Relaxed structures: CdZn2SSe2

Films of CdZn2SSe2 with (010) faces were cut to different thicknesses. Each has the bulk's composition, and bare surfaces. Indices refer to the conventional cell of the ordered crystal (Cm). The in-plane lattice was held at the bulk's, and all atoms relaxed.

The (010) surface of CdZn2SSe2 (Cm), 4.1 Å film, relaxed in PBE (GPAW):
12
Lattice="12.2944 0 0 -0.0277 5.7973 0 0 0 15.0324" pbc="T T F"
Se 8.083 1.586 6.227
Se 4.061 1.823 6.267
S 0.121 1.592 6.485
Zn 6.145 2.722 7.136
Zn 2.001 2.669 7.243
Cd 10.262 2.651 7.206
Cd 4.101 5.55 7.827
Zn 8.134 5.568 7.79
Zn -0.016 5.62 7.897
S 6.254 4.491 8.547
Se 1.922 4.485 8.806
Se 10.195 4.722 8.766

The (010) surface of CdZn2SSe2 (Cm), 6.1 Å film, relaxed in PBE (GPAW):
18
Lattice="12.2944 0 0 -0.0277 5.7973 0 0 0 17.0648" pbc="T T F"
Se 4.104 1.622 6.241
Se 8.032 1.403 6.355
S 0.13 1.424 6.476
Cd 10.273 2.634 6.832
Zn 2.023 2.624 6.913
Zn 6.113 2.741 6.953
Cd 4.156 0.207 8.532
Zn 8.105 0.188 8.532
Zn 0.036 0.274 8.532
S 6.211 4.445 8.532
Se 1.944 4.45 8.532
Se 10.22 4.669 8.532
Zn 6.113 2.741 10.112
Zn 2.023 2.624 10.152
Cd 10.273 2.634 10.233
S 0.13 1.424 10.589
Se 8.032 1.403 10.709
Se 4.104 1.622 10.824

The (010) surface of CdZn2SSe2 (Cm), 8.1 Å film, relaxed in PBE (GPAW):
24
Lattice="12.2944 0 0 -0.0277 5.7973 0 0 0 19.0973" pbc="T T F"
Se 4.095 1.673 6.203
Se 8.021 1.399 6.294
S 0.144 1.411 6.475
Cd 10.267 2.555 6.922
Zn 2.019 2.597 7.019
Zn 6.12 2.69 7.05
Cd 4.155 0.105 8.333
Zn 8.11 0.071 8.358
Zn 0.038 0.188 8.443
Se 10.227 4.607 8.548
Se 1.934 4.398 8.639
S 6.217 4.394 8.602
S 0.084 1.495 10.496
Se 8.095 1.499 10.458
Se 4.094 1.708 10.549
Zn 1.949 2.97 10.739
Zn 6.171 3.087 10.654
Cd 10.288 3.004 10.765
Zn 12.254 5.589 12.047
Zn 8.152 5.496 12.078
Cd 4.106 5.453 12.175
S 6.277 4.31 12.622
Se 1.86 4.297 12.803
Se 10.228 4.572 12.894
